Relaxed structures: LaAg2Sn2

In LaAg2Sn2, every Sn atom was replaced by Al, Si or Ga. Each began in the structure of LaAg2Sn2, and the atoms and the lattice relaxed within its symmetry.

LaAg2Sn2 (I4/mmm), relaxed in LDA (VASP):
{"group": "I4/mmm", "cell": {"a": 4.477, "c": 11.531}, "sites": [["Ag", "4d", 0, 0.5, 0.25], ["La", "2a", 0, 0, 0], ["Sn", "4e", 0, 0, 0.3814]]}

LaAg2Sn2 (I4/mmm), relaxed in SOGGA11 (VASP):
{"group": "I4/mmm", "cell": {"a": 4.613, "c": 12.181}, "sites": [["Ag", "4d", 0, 0.5, 0.25], ["La", "2a", 0, 0, 0], ["Sn", "4e", 0, 0, 0.384]]}

LaAg2Al2 (I4/mmm), relaxed in LDA (VASP):
{"group": "I4/mmm", "cell": {"a": 4.451, "c": 10.269}, "sites": [["Ag", "4d", 0, 0.5, 0.25], ["Al", "4e", 0, 0, 0.3766], ["La", "2a", 0, 0, 0]]}

LaAg2Al2 (I4/mmm), relaxed in SOGGA11 (VASP):
{"group": "I4/mmm", "cell": {"a": 4.581, "c": 10.688}, "sites": [["Ag", "4d", 0, 0.5, 0.25], ["Al", "4e", 0, 0, 0.3784], ["La", "2a", 0, 0, 0]]}

LaAg2Si2 (I4/mmm), relaxed in SOGGA11 (VASP):
{"group": "I4/mmm", "cell": {"a": 4.356, "c": 10.857}, "sites": [["Ag", "4d", 0, 0.5, 0.25], ["La", "2a", 0, 0, 0], ["Si", "4e", 0, 0, 0.3914]]}

LaAg2Si2 (I4/mmm), relaxed in r2SCAN+SOC (our DFT code):
{"group": "I4/mmm", "cell": {"a": 4.311, "c": 10.633}, "sites": [["Ag", "4d", 0, 0.5, 0.25], ["La", "2a", 0, 0, 0], ["Si", "4e", 0, 0, 0.3899]]}

LaAg2Ga2 (I4/mmm), relaxed in LDA (VASP):
{"group": "I4/mmm", "cell": {"a": 4.405, "c": 10.189}, "sites": [["Ag", "4d", 0, 0.5, 0.25], ["Ga", "4e", 0, 0, 0.382], ["La", "2a", 0, 0, 0]]}

LaAg2Ga2 (I4/mmm), relaxed in SOGGA11 (VASP):
{"group": "I4/mmm", "cell": {"a": 4.539, "c": 10.703}, "sites": [["Ag", "4d", 0, 0.5, 0.25], ["Ga", "4e", 0, 0, 0.3836], ["La", "2a", 0, 0, 0]]}

LaAg2Ga2 (I4/mmm), relaxed in r2SCAN+SOC (our DFT code):
{"group": "I4/mmm", "cell": {"a": 4.487, "c": 10.453}, "sites": [["Ag", "4d", 0, 0.5, 0.25], ["Ga", "4e", 0, 0, 0.383], ["La", "2a", 0, 0, 0]]}

LaAg2Al2 (I4/mmm), held on the lattice of LaAg2Sn2, relaxed in r2SCAN (our DFT code):
{"group": "I4/mmm", "cell": {"a": 4.565, "c": 11.848}, "sites": [["Ag", "4d", 0, 0.5, 0.25], ["Al", "4e", 0, 0, 0.3806], ["La", "2a", 0, 0, 0]]}

LaAg2Al2 (I4/mmm), held on the lattice of LaAg2Sn2, relaxed in PBEsol (our DFT code):
{"group": "I4/mmm", "cell": {"a": 4.515, "c": 11.678}, "sites": [["Ag", "4d", 0, 0.5, 0.25], ["Al", "4e", 0, 0, 0.3791], ["La", "2a", 0, 0, 0]]}

LaAg2Al2 (I4/mmm), held on the lattice of LaAg2Sn2, relaxed in LDA (VASP):
{"group": "I4/mmm", "cell": {"a": 4.477, "c": 11.531}, "sites": [["Ag", "4d", 0, 0.5, 0.25], ["Al", "4e", 0, 0, 0.3776], ["La", "2a", 0, 0, 0]]}

LaAg2Al2 (I4/mmm), held on the lattice of LaAg2Sn2, relaxed in SOGGA11 (VASP):
{"group": "I4/mmm", "cell": {"a": 4.613, "c": 12.181}, "sites": [["Ag", "4d", 0, 0.5, 0.25], ["Al", "4e", 0, 0, 0.3831], ["La", "2a", 0, 0, 0]]}

LaAg2Al2 (I4/mmm), held on the lattice of LaAg2Sn2, relaxed in r2SCAN+SOC (our DFT code):
{"group": "I4/mmm", "cell": {"a": 4.565, "c": 11.835}, "sites": [["Ag", "4d", 0, 0.5, 0.25], ["Al", "4e", 0, 0, 0.3803], ["La", "2a", 0, 0, 0]]}
